Relaxed structures from a DFT study of Li on C's site in C (Fd-3m)

They can include metastable forms and reference structures, such as a clean host or a free molecule. Learned potentials proposed many of the starting structures, and made any amorphous part.

A periodic cell (C279Li, charge -2, net moment 1 μB), relaxed in r2SCAN:
280
Lattice="0 -7.1195 10.6792 -7.1195 -10.6792 0 10.6792 0 -7.1195" pbc="T T T"
C 9.348 -1.332 -6.68
Li 4.095 -10.145 -6.585
C 4.884 -7.576 -5.794
C 6.672 -5.786 -5.786
C 8.454 -4.005 -5.783
C 8.458 -0.439 -5.782
C 2.973 -9.24 -5.681
C 2.205 -10.209 -4.881
C 3.972 -8.454 -4.896
C 5.776 -6.682 -4.902
C 7.563 -4.896 -4.896
C 5.784 -3.115 -4.895
C 9.348 -3.113 -4.896
C 7.567 -1.332 -4.897
C 3.117 -11.122 -4.012
C 1.309 -9.351 -3.981
C 4.884 -9.352 -4.018
C 6.667 -7.57 -4.011
C 3.116 -7.549 -3.99
C 4.892 -5.785 -4.006
C 6.675 -4.005 -4.005
C 4.894 -2.226 -4.004
C 8.457 -2.223 -4.006
C 6.674 -0.445 -4.003
C 2.228 -12.011 -3.119
C 0.43 -10.231 -3.099
C 4.001 -10.235 -3.122
C 2.218 -8.451 -3.109
C 5.776 -8.46 -3.123
C 0.444 -6.672 -3.114
C 3.998 -6.665 -3.107
C 7.56 -6.678 -3.119
C 2.224 -4.892 -3.112
C 5.783 -4.895 -3.117
C 4.003 -3.114 -3.113
C 7.566 -3.114 -3.117
C 5.785 -1.335 -3.114
C 3.114 -12.906 -2.225
C -2.224 -11.125 -2.225
C 1.332 -11.124 -2.223
C 4.892 -11.122 -2.229
C -0.455 -9.345 -2.216
C 3.112 -9.344 -2.226
C 1.333 -7.563 -2.221
C 4.89 -7.565 -2.228
C -0.444 -5.783 -2.224
C 3.116 -5.778 -2.218
C 6.673 -5.786 -2.227
C 1.337 -4.003 -2.223
C 4.895 -4.004 -2.224
C 8.454 -4.005 -2.227
C 3.114 -2.223 -2.222
C 6.676 -2.226 -2.226
C 2.225 -13.795 -1.336
C 0.445 -12.015 -1.334
C 4.005 -12.009 -1.341
C -1.341 -10.234 -1.329
C 2.223 -10.233 -1.335
C 5.782 -10.233 -1.338
C -3.11 -8.452 -1.339
C 0.441 -8.452 -1.331
C 4.002 -8.455 -1.336
C 7.562 -8.455 -1.338
C -1.333 -6.671 -1.335
C 2.223 -6.672 -1.332
C 5.781 -6.677 -1.339
C 0.446 -4.893 -1.333
C 4.004 -4.892 -1.331
C 7.565 -4.896 -1.337
C 2.224 -3.112 -1.329
C 5.786 -3.115 -1.335
C 4.001 -1.332 -1.33
C 4.893 -12.895 -0.455
C 6.671 -7.564 -0.45
C 3.115 -14.683 -0.447
C 1.334 -12.906 -0.445
C -4.012 -11.122 -0.442
C -0.446 -11.125 -0.444
C 3.112 -11.123 -0.447
C -2.229 -9.345 -0.443
C 1.333 -9.344 -0.444
C 4.893 -9.343 -0.447
C -0.447 -7.563 -0.442
C 3.114 -7.564 -0.445
C -3.991 -7.549 -0.443
C -2.22 -5.778 -0.444
C 1.335 -5.783 -0.443
C 4.895 -5.786 -0.445
C 8.454 -5.785 -0.447
C -0.441 -4.002 -0.442
C 3.119 -4.005 -0.441
C 6.677 -4.007 -0.445
C 1.339 -2.221 -0.437
C 4.897 -2.227 -0.444
C 0.447 -13.796 0.446
C 4.008 -13.779 0.429
C -1.335 -12.015 0.446
C 2.224 -12.014 0.445
C 5.785 -12.01 0.442
C -3.123 -10.236 0.445
C 0.443 -10.233 0.445
C 4.003 -10.234 0.443
C -4.897 -8.455 0.413
C -1.338 -8.454 0.446
C 2.224 -8.454 0.445
C 5.784 -8.455 0.443
C -3.107 -6.665 0.44
C 0.444 -6.674 0.447
C 4.005 -6.676 0.445
C 7.56 -6.678 0.438
C -1.332 -4.891 0.445
C 2.226 -4.895 0.448
C 5.79 -4.902 0.446
C 9.348 -4.898 0.446
C 0.448 -3.111 0.447
C 4.021 -3.13 0.45
C 2.239 -1.354 0.473
C 1.338 -14.687 1.336
C -3.98 -12.929 1.33
C -0.444 -12.906 1.335
C 3.114 -12.902 1.332
C -2.226 -11.126 1.335
C 1.333 -11.123 1.334
C 4.893 -11.123 1.333
C -4.019 -9.353 1.326
C -0.447 -9.343 1.335
C 3.114 -9.344 1.334
C 6.673 -9.344 1.334
C -2.228 -7.564 1.334
C 1.334 -7.564 1.335
C 4.895 -7.565 1.334
C 8.445 -7.56 1.323
C -0.446 -5.784 1.336
C 3.116 -5.786 1.336
C 6.678 -5.787 1.334
C 10.241 -5.783 1.336
C 1.337 -4.007 1.338
C 4.904 -4.015 1.334
C -0.437 -2.222 1.338
C -5.681 -11.265 1.44
C 4.03 -15.56 2.204
C -1.332 -13.797 2.226
C 2.228 -13.798 2.227
C -6.649 -12.034 2.24
C -3.109 -12.019 2.228
C 0.445 -12.014 2.224
C 4.003 -12.014 2.223
C -4.896 -10.266 2.225
C -1.337 -10.234 2.224
C 2.224 -10.234 2.224
C 5.783 -10.235 2.224
C -3.124 -8.461 2.218
C 0.444 -8.454 2.225
C 4.005 -8.455 2.224
C 7.564 -8.456 2.224
C -1.337 -6.676 2.224
C 2.225 -6.676 2.226
C 5.787 -6.677 2.224
C 9.348 -6.681 2.226
C 0.446 -4.897 2.226
C 4.009 -4.9 2.226
C 7.569 -4.899 2.228
C 2.23 -3.125 2.231
C 1.339 -16.462 3.12
C -0.445 -14.683 3.115
C 3.117 -14.69 3.116
C -5.791 -12.93 3.139
C -2.223 -12.905 3.115
C 1.333 -12.902 3.113
C 4.892 -12.906 3.112
C -3.99 -11.121 3.13
C -0.446 -11.123 3.114
C 3.113 -11.124 3.113
C 6.67 -11.128 3.115
C 8.444 -9.355 3.121
C -2.227 -9.345 3.114
C 1.334 -9.344 3.114
C 4.894 -9.345 3.114
C -0.446 -7.564 3.115
C 3.116 -7.565 3.115
C 6.676 -7.565 3.115
C -2.227 -5.787 3.114
C 1.336 -5.787 3.116
C 4.897 -5.787 3.114
C -0.445 -4.008 3.118
C 3.117 -4.01 3.117
C -1.333 -15.575 4.004
C 2.206 -15.56 4.029
C -3.113 -13.795 4.005
C 0.431 -13.78 4.007
C 4.001 -13.8 4.001
C -4.893 -12.019 4.01
C -1.338 -12.01 4.007
C 2.223 -12.014 4.004
C 5.78 -12.017 4.003
C -3.108 -10.237 4.013
C 0.444 -10.234 4.004
C 4.004 -10.236 4.003
C 7.559 -10.241 4.004
C -1.336 -8.455 4.003
C 2.225 -8.456 4.004
C 5.786 -8.456 4.004
C 0.446 -6.677 4.005
C 4.007 -6.677 4.005
C 7.569 -6.674 4.004
C -1.335 -4.897 4.004
C 2.227 -4.9 4.008
C 0.449 -3.131 4.02
C -0.443 -16.464 4.893
C -2.223 -14.684 4.893
C 1.31 -14.66 4.888
C -4.004 -12.904 4.896
C -0.453 -12.896 4.893
C 3.112 -12.904 4.893
C -2.222 -11.12 4.9
C 1.335 -11.123 4.894
C 4.894 -11.125 4.894
C -4.007 -9.344 4.892
C -0.445 -9.344 4.894
C 3.116 -9.345 4.893
C 6.674 -9.345 4.895
C -2.227 -7.565 4.892
C 1.336 -7.566 4.895
C 4.897 -7.567 4.893
C -0.446 -5.787 4.895
C 3.117 -5.788 4.895
C 1.335 -4.015 4.903
C -3.111 -15.574 5.781
C 0.437 -15.569 5.788
C -4.892 -13.794 5.784
C -1.338 -13.791 5.786
C 2.219 -13.788 5.786
C -3.114 -12.013 5.787
C 0.443 -12.013 5.784
C 4.003 -12.015 5.783
C -1.332 -10.235 5.787
C 2.225 -10.234 5.784
C 0.446 -8.455 5.785
C 4.005 -8.456 5.784
C -1.335 -6.677 5.783
C 2.227 -6.677 5.785
C 5.79 -6.674 5.78
C 0.446 -4.901 5.788
C -2.216 -16.465 6.666
C -4.003 -14.684 6.671
C -0.448 -14.682 6.675
C -2.226 -12.903 6.676
C 1.334 -12.9 6.675
C -4.006 -11.121 6.673
C -0.442 -11.125 6.673
C 3.115 -11.124 6.675
C -2.225 -9.343 6.673
C 1.337 -9.345 6.674
C -0.444 -7.565 6.674
C 3.119 -7.565 6.673
C 1.336 -5.787 6.675
C -3.1 -17.351 7.55
C -4.89 -15.571 7.556
C -1.336 -15.571 7.565
C -3.115 -13.793 7.564
C -1.334 -12.014 7.565
C -3.114 -10.233 7.564
C 0.446 -10.239 7.561
C -1.334 -8.455 7.563
C 2.224 -8.452 7.567
C 0.447 -6.676 7.567
C -3.981 -16.471 8.43
C -5.791 -14.66 8.428
C -0.438 -9.354 8.444
C -2.223 -14.682 8.455
C -4.005 -12.9 8.452
C -2.224 -11.123 8.454
C 1.339 -7.559 8.457
C -4.881 -17.329 9.325
C -4.894 -13.788 9.338
C -3.114 -12.012 9.343
C -1.334 -10.235 9.345
C 0.44 -8.452 9.347
C -5.681 -16.359 10.091
C -0.532 -7.652 10.145

A periodic cell (C279Li, net moment 3 μB), relaxed in r2SCAN:
280
Lattice="0 -7.1195 10.6792 -7.1195 -10.6792 0 10.6792 0 -7.1195" pbc="T T T"
C 9.335 -1.342 -6.685
C 4.891 -7.563 -5.787
C 6.674 -5.783 -5.785
C 8.453 -4.005 -5.785
C 8.454 -0.443 -5.788
C 2.992 -9.229 -5.671
C 2.215 -10.225 -4.887
C 3.994 -8.448 -4.888
C 5.782 -6.675 -4.896
C 7.564 -4.895 -4.894
C 5.784 -3.115 -4.894
C 9.345 -3.114 -4.896
C 7.566 -1.333 -4.897
C 3.117 -11.121 -4.004
C 1.316 -9.345 -3.987
C 4.891 -9.347 -4.004
C 6.672 -7.566 -4.007
C 3.113 -7.547 -3.988
C 4.894 -5.782 -4.004
C 6.675 -4.004 -4.005
C 4.894 -2.225 -4.004
C 8.455 -2.223 -4.007
C 6.673 -0.445 -4.004
C 2.226 -12.013 -3.116
C 0.437 -10.234 -3.107
C 4.005 -10.234 -3.115
C 2.221 -8.452 -3.11
C 5.782 -8.456 -3.116
C 0.445 -6.674 -3.114
C 4.004 -6.668 -3.108
C 7.563 -6.676 -3.117
C 2.225 -4.893 -3.113
C 5.784 -4.893 -3.115
C 4.003 -3.113 -3.113
C 7.565 -3.114 -3.116
C 5.785 -1.335 -3.115
C 3.114 -12.904 -2.224
C -2.224 -11.124 -2.225
C 1.334 -11.124 -2.223
C 4.895 -11.124 -2.224
C -0.448 -9.344 -2.221
C 3.114 -9.344 -2.224
C 1.334 -7.563 -2.222
C 4.893 -7.563 -2.224
C -0.444 -5.784 -2.224
C 3.115 -5.78 -2.221
C 6.674 -5.785 -2.227
C 1.335 -4.005 -2.226
C 4.894 -4.003 -2.225
C 8.454 -4.004 -2.226
C 3.113 -2.223 -2.223
C 6.675 -2.225 -2.226
C 2.225 -13.795 -1.335
C 0.445 -12.015 -1.334
C 4.005 -12.012 -1.336
C -1.336 -10.234 -1.333
C 2.224 -10.234 -1.335
C 5.784 -10.233 -1.335
C -3.108 -8.451 -1.339
C 0.444 -8.454 -1.333
C 4.004 -8.454 -1.335
C 7.563 -8.454 -1.337
C -1.332 -6.673 -1.335
C 2.225 -6.673 -1.333
C 5.783 -6.675 -1.337
C 0.446 -4.894 -1.334
C 4.005 -4.893 -1.333
C 7.564 -4.895 -1.337
C 2.223 -3.114 -1.333
C 5.786 -3.115 -1.335
C 4.004 -1.334 -1.334
C 3.114 -14.684 -0.446
C 1.335 -12.905 -0.445
C 4.895 -12.899 -0.449
C -4.003 -11.121 -0.442
C -0.445 -11.125 -0.444
C 3.114 -11.123 -0.445
C -2.224 -9.343 -0.445
C 1.334 -9.344 -0.444
C 4.894 -9.344 -0.445
C -0.445 -7.564 -0.444
C 3.114 -7.564 -0.444
C 6.67 -7.564 -0.45
C -3.984 -7.543 -0.448
C -2.221 -5.781 -0.445
C 1.336 -5.784 -0.444
C 4.894 -5.785 -0.445
C 8.453 -5.785 -0.447
C -0.445 -4.005 -0.445
C 3.116 -4.006 -0.445
C 6.676 -4.005 -0.445
C 1.332 -2.226 -0.442
C 4.897 -2.226 -0.444
C 0.447 -13.795 0.446
C 4.004 -13.784 0.435
C -1.334 -12.015 0.446
C 2.224 -12.014 0.445
C 5.785 -12.011 0.443
C -3.114 -10.234 0.445
C 0.445 -10.234 0.446
C 4.004 -10.234 0.445
C -1.334 -8.454 0.445
C 2.224 -8.454 0.445
C 5.782 -8.454 0.443
C -4.884 -8.442 0.436
C -3.107 -6.666 0.445
C 0.446 -6.674 0.445
C 4.004 -6.675 0.445
C 7.556 -6.675 0.437
C -1.333 -4.893 0.445
C 2.225 -4.895 0.446
C 5.786 -4.896 0.445
C 9.345 -4.897 0.446
C 0.445 -3.115 0.445
C 4.013 -3.125 0.445
Li -6.601 -10.233 0.456
C 2.237 -1.349 0.454
C 1.336 -14.686 1.336
C -3.982 -12.927 1.338
C -0.443 -12.905 1.335
C 3.114 -12.902 1.334
C -2.223 -11.126 1.336
C 1.334 -11.124 1.335
C 4.893 -11.123 1.334
C -4.003 -9.348 1.332
C -0.445 -9.344 1.336
C 3.114 -9.344 1.335
C 6.671 -9.345 1.333
C -2.223 -7.564 1.335
C 1.335 -7.564 1.336
C 4.894 -7.565 1.335
C 8.436 -7.563 1.317
C -0.444 -5.785 1.335
C 3.115 -5.786 1.335
C 6.673 -5.785 1.333
C 10.236 -5.787 1.334
C 1.336 -4.007 1.336
C 4.899 -4.009 1.335
C -0.443 -2.226 1.332
C -5.641 -11.275 1.484
C 4.011 -15.559 2.21
C -1.332 -13.796 2.225
C 2.226 -13.795 2.226
C -6.667 -12.029 2.239
C -3.107 -12.019 2.229
C 0.445 -12.014 2.225
C 4.004 -12.013 2.224
C -4.883 -10.243 2.238
C -1.334 -10.235 2.225
C 2.224 -10.235 2.225
C 5.782 -10.235 2.224
C -3.116 -8.455 2.224
C 0.445 -8.454 2.225
C 4.004 -8.455 2.224
C 7.559 -8.457 2.222
C -1.335 -6.675 2.225
C 2.225 -6.676 2.226
C 5.785 -6.676 2.224
C 9.335 -6.685 2.217
C 0.445 -4.896 2.225
C 4.006 -4.898 2.225
C 7.566 -4.898 2.226
C 2.229 -3.123 2.229
C 1.334 -16.467 3.116
C -0.445 -14.684 3.114
C 3.116 -14.682 3.117
C -5.784 -12.927 3.137
C -2.221 -12.906 3.117
C 1.334 -12.903 3.115
C 4.894 -12.903 3.114
C -3.983 -11.127 3.137
C -0.444 -11.124 3.115
C 3.114 -11.124 3.115
C 6.67 -11.128 3.115
C 8.436 -9.361 3.115
C -2.223 -9.344 3.115
C 1.335 -9.344 3.114
C 4.893 -9.345 3.115
C -0.445 -7.564 3.115
C 3.115 -7.565 3.115
C 6.674 -7.565 3.114
C -2.226 -5.785 3.115
C 1.334 -5.786 3.115
C 4.896 -5.786 3.114
C -0.446 -4.007 3.115
C 3.117 -4.01 3.117
C -1.334 -15.575 4.004
C 2.214 -15.565 4.013
C -3.114 -13.796 4.006
C 0.436 -13.786 4.004
C 4.004 -13.794 4.004
C -4.891 -12.018 4.011
C -1.334 -12.014 4.006
C 2.224 -12.014 4.005
C 5.782 -12.015 4.004
C -3.106 -10.234 4.013
C 0.445 -10.234 4.004
C 4.004 -10.234 4.005
C 7.556 -10.242 4.004
C -1.335 -8.454 4.005
C 2.225 -8.455 4.005
C 5.784 -8.455 4.004
C 0.445 -6.676 4.005
C 4.005 -6.675 4.004
C 7.565 -6.675 4.004
C -1.336 -4.895 4.005
C 2.226 -4.898 4.006
C 0.444 -3.125 4.014
C -0.446 -16.464 4.894
C -2.224 -14.685 4.894
C 1.316 -14.666 4.893
C -4.003 -12.905 4.898
C -0.448 -12.901 4.894
C 3.114 -12.903 4.895
C -2.221 -11.125 4.898
C 1.335 -11.123 4.894
C 4.893 -11.124 4.895
C -4.005 -9.344 4.895
C -0.444 -9.344 4.894
C 3.115 -9.344 4.895
C 6.672 -9.345 4.895
C -2.226 -7.564 4.893
C 1.335 -7.565 4.894
C 4.894 -7.565 4.893
C -0.446 -5.786 4.894
C 3.115 -5.787 4.895
C 1.335 -4.01 4.899
C -3.113 -15.574 5.782
C 0.44 -15.571 5.786
C -4.894 -13.794 5.784
C -1.336 -13.794 5.784
C 2.221 -13.789 5.787
C -3.114 -12.014 5.787
C 0.444 -12.014 5.784
C 4.004 -12.013 5.785
C -1.334 -10.235 5.784
C 2.225 -10.234 5.784
C 0.444 -8.454 5.785
C 4.005 -8.455 5.785
C -1.336 -6.675 5.784
C 2.224 -6.676 5.784
C 5.786 -6.675 5.782
C 0.445 -4.897 5.785
C -2.221 -16.464 6.67
C -4.003 -14.683 6.671
C -0.447 -14.683 6.675
C -2.224 -12.904 6.674
C 1.334 -12.902 6.676
C -4.005 -11.123 6.674
C -0.445 -11.127 6.67
C 3.115 -11.123 6.675
C -2.226 -9.345 6.673
C 1.334 -9.345 6.673
C -0.446 -7.565 6.674
C 3.115 -7.565 6.673
C 1.335 -5.785 6.673
C -3.106 -17.354 7.556
C -4.891 -15.57 7.557
C -1.334 -15.573 7.564
C -3.114 -13.793 7.563
C -1.334 -12.015 7.564
C -3.115 -10.235 7.564
C 0.444 -10.241 7.557
C -1.338 -8.456 7.56
C 2.223 -8.453 7.566
C 0.445 -6.674 7.564
C -3.984 -16.462 8.433
C -5.784 -14.661 8.432
C -0.445 -9.361 8.438
C -2.222 -14.682 8.453
C -4.003 -12.901 8.452
C -2.225 -11.126 8.454
C 1.331 -7.562 8.453
C -4.883 -17.345 9.331
C -4.892 -13.787 9.34
C -3.115 -12.013 9.343
C -1.337 -10.238 9.342
C 0.434 -8.46 9.338
C -5.646 -16.318 10.087
C -0.561 -7.674 10.124

A periodic cell (C127Li, charge +1, net moment 2 μB), relaxed in r2SCAN with forces of up to 0.15 eV/Å left:
128
Lattice="7.1195 -7.1195 0 7.1195 0 7.1195 0 -7.1195 7.1195" pbc="T T T"
C 4.89 -3.999 1.338
C 3.124 -2.235 1.329
C 1.386 -0.506 1.375
C 6.568 -5.678 1.521
C 7.563 -8.454 2.203
C 5.782 -6.689 2.243
C 4.011 -4.905 2.219
C 2.231 -3.123 2.211
C 6.683 -7.576 3.115
C 4.889 -5.794 3.128
C 8.465 -5.795 3.115
C 3.126 -4.011 3.102
C 6.681 -3.999 3.128
C 1.345 -2.236 3.103
C 4.901 -2.235 3.103
C 3.123 -0.46 3.104
C 7.575 -10.24 3.99
C 5.795 -8.47 4
C 9.349 -8.463 3.991
C 4.018 -6.689 3.997
C 7.575 -6.688 4
C 2.242 -4.903 3.986
C 5.793 -4.905 4.005
C 4.014 -3.125 3.994
C 6.688 -9.358 4.889
C 4.909 -7.578 4.889
C 8.466 -7.577 4.889
C 3.148 -5.793 4.866
C 6.688 -5.798 4.89
C 10.248 -5.801 4.888
C 1.357 -3.997 4.863
C 4.907 -4.018 4.887
C 8.468 -4.02 4.889
C 6.682 -2.26 4.866
C 3.124 -2.234 4.88
C 4.89 -0.471 4.869
C 7.6 -12.012 5.762
C 5.8 -10.253 5.781
C 9.359 -10.238 5.771
C 4.017 -8.47 5.777
C 7.577 -8.469 5.778
C 11.128 -8.472 5.774
C 2.263 -6.686 5.76
C 5.797 -6.688 5.778
C 9.356 -6.688 5.778
C 4.023 -4.905 5.773
C 7.576 -4.91 5.778
C 5.793 -3.135 5.773
C 1.546 -5.659 6.529
C 6.56 -0.653 6.541
C 6.698 -11.138 6.679
C 4.909 -9.358 6.667
C 8.47 -9.356 6.667
C 3.132 -7.573 6.662
C 6.688 -7.579 6.666
C 10.245 -7.58 6.667
C 4.91 -5.798 6.667
C 8.467 -5.8 6.668
C 12.025 -5.809 6.678
C 3.149 -3.997 6.661
C 6.686 -4.022 6.666
C 10.248 -4.022 6.668
C 4.888 -2.26 6.663
C 8.464 -2.246 6.663
Li 7.197 -13.418 7.159
C 2.216 -8.45 7.541
C 5.789 -12.023 7.579
C 9.383 -12.012 7.556
C 4.008 -10.239 7.552
C 7.58 -10.245 7.56
C 11.135 -10.248 7.558
C 5.797 -8.468 7.556
C 9.356 -8.468 7.558
C 12.902 -8.497 7.557
C 4.017 -6.686 7.555
C 7.575 -6.689 7.556
C 11.134 -6.693 7.561
C 5.797 -4.911 7.558
C 9.355 -4.909 7.557
C 7.574 -3.133 7.555
C 8.466 -11.136 8.446
C 6.688 -9.355 8.448
C 10.247 -9.359 8.447
C 4.908 -7.577 8.444
C 8.468 -7.577 8.446
C 12.025 -7.579 8.446
C 3.132 -5.795 8.444
C 6.689 -5.8 8.447
C 10.246 -5.798 8.447
C 4.909 -4.02 8.446
C 8.465 -4.019 8.445
C 6.684 -2.248 8.445
C 9.337 -13.796 9.32
C 11.139 -12.028 9.338
C 12.915 -10.253 9.339
C 5.793 -10.24 9.34
C 9.357 -10.248 9.339
C 4.01 -8.462 9.33
C 7.578 -8.468 9.336
C 11.136 -8.471 9.339
C 5.796 -6.689 9.335
C 9.357 -6.689 9.336
C 7.576 -4.91 9.336
C 7.577 -12.013 9.365
C 10.249 -11.14 10.228
C 8.467 -9.358 10.228
C 12.029 -9.361 10.229
C 6.687 -7.581 10.223
C 10.248 -7.578 10.227
C 4.909 -5.801 10.227
C 8.47 -5.798 10.224
C 6.69 -4.02 10.227
C 11.129 -13.806 11.11
C 9.358 -12.029 11.12
C 12.918 -12.031 11.12
C 7.577 -10.25 11.117
C 11.138 -10.251 11.119
C 5.792 -8.472 11.107
C 9.357 -8.469 11.117
C 7.58 -6.692 11.112
C 12.032 -11.142 12.011
C 10.248 -9.361 12.008
C 8.466 -7.577 12.004
C 6.7 -5.808 12.003
C 12.908 -13.828 12.886
C 11.14 -12.032 12.898
C 9.358 -10.252 12.898
C 7.575 -8.497 12.881

A periodic cell (C127Li, charge +2, net moment 1 μB), relaxed in HSE06:
128
Lattice="7.1195 -7.1195 0 7.1195 0 7.1195 0 -7.1195 7.1195" pbc="T T T"
C 4.884 -3.99 1.347
C 6.544 -5.688 1.432
C 3.139 -2.247 1.359
C 1.492 -0.657 1.554
C 5.783 -6.68 2.225
C 4.007 -4.894 2.226
C 2.229 -3.123 2.235
C 7.558 -8.479 2.257
C 6.677 -7.563 3.13
C 4.885 -5.774 3.129
C 8.451 -5.791 3.125
C 3.123 -4.003 3.116
C 6.661 -3.995 3.125
C 1.348 -2.251 3.15
C 4.901 -2.224 3.122
C 3.139 -0.461 3.145
C 7.56 -10.23 4.008
C 5.779 -8.453 4.011
C 9.35 -8.457 4.021
C 4.007 -6.675 4.003
C 7.562 -6.675 4.014
C 2.23 -4.885 3.996
C 5.787 -4.893 4.009
C 4.01 -3.111 4.008
C 6.674 -9.34 4.899
C 4.893 -7.559 4.9
C 8.456 -7.563 4.904
C 3.139 -5.762 4.871
C 6.675 -5.782 4.902
C 10.233 -5.782 4.9
C 1.349 -3.97 4.867
C 4.901 -3.998 4.895
C 8.454 -4.003 4.901
C 3.123 -2.219 4.901
C 6.661 -2.228 4.891
C 4.885 -0.448 4.888
C 7.558 -11.982 5.759
C 5.779 -10.228 5.786
C 9.349 -10.218 5.782
C 7.562 -8.45 5.789
C 3.998 -8.449 5.79
C 11.126 -8.448 5.791
C 2.228 -6.659 5.769
C 5.783 -6.671 5.789
C 9.342 -6.67 5.79
C 4.016 -4.885 5.782
C 7.563 -4.893 5.79
C 5.788 -3.111 5.791
C 1.492 -5.566 6.462
C 6.547 -0.532 6.586
C 6.677 -11.11 6.676
C 4.893 -9.338 6.679
C 8.456 -9.335 6.676
C 3.113 -7.55 6.688
C 6.674 -7.56 6.679
C 10.231 -7.561 6.679
C 4.897 -5.779 6.677
C 8.454 -5.782 6.68
C 12.003 -5.782 6.679
C 3.139 -3.975 6.658
C 6.675 -4.004 6.68
C 10.232 -4.002 6.68
C 4.884 -2.232 6.67
C 8.45 -2.226 6.689
Li 7.949 -13.785 7.573
C 5.784 -12.014 7.558
C 9.347 -11.994 7.558
C 4.007 -10.235 7.564
C 7.562 -10.225 7.564
C 11.126 -10.226 7.573
C 2.228 -8.468 7.578
C 5.783 -8.45 7.567
C 9.342 -8.449 7.569
C 12.904 -8.446 7.578
C 4.005 -6.671 7.568
C 7.561 -6.671 7.568
C 11.118 -6.671 7.568
C 5.783 -4.892 7.569
C 9.342 -4.892 7.568
C 7.562 -3.116 7.572
C 8.45 -11.115 8.448
C 3.113 -5.791 8.448
C 6.675 -9.337 8.456
C 10.232 -9.34 8.457
C 4.897 -7.562 8.459
C 8.453 -7.559 8.457
C 12.003 -7.559 8.457
C 6.674 -5.781 8.458
C 10.231 -5.781 8.458
C 4.893 -4.003 8.457
C 8.456 -4.006 8.46
C 6.677 -2.231 8.46
C 7.574 -12.031 9.328
C 11.117 -12.012 9.347
C 5.788 -10.23 9.345
C 9.341 -10.23 9.346
C 12.899 -10.233 9.35
C 11.119 -8.451 9.349
C 7.563 -8.449 9.346
C 5.783 -6.67 9.347
C 9.342 -6.671 9.346
C 7.562 -4.891 9.347
C 9.348 -13.802 9.366
C 4.016 -8.456 9.354
C 10.229 -11.122 10.236
C 8.453 -9.338 10.236
C 12.011 -9.341 10.238
C 6.676 -7.559 10.235
C 10.232 -7.559 10.237
C 4.893 -5.782 10.236
C 8.456 -5.778 10.232
C 6.674 -4.001 10.237
C 11.127 -13.787 11.133
C 9.341 -12.012 11.128
C 12.899 -12.008 11.125
C 7.574 -10.231 11.127
C 11.119 -10.23 11.128
C 5.788 -8.448 11.127
C 9.342 -8.448 11.127
C 7.563 -6.666 11.122
C 12.011 -11.12 12.017
C 10.229 -9.339 12.02
C 8.451 -7.55 12.011
C 6.677 -5.779 12.007
C 12.903 -13.781 12.911
C 11.119 -12.009 12.907
C 9.341 -10.23 12.91
C 7.574 -8.43 12.927
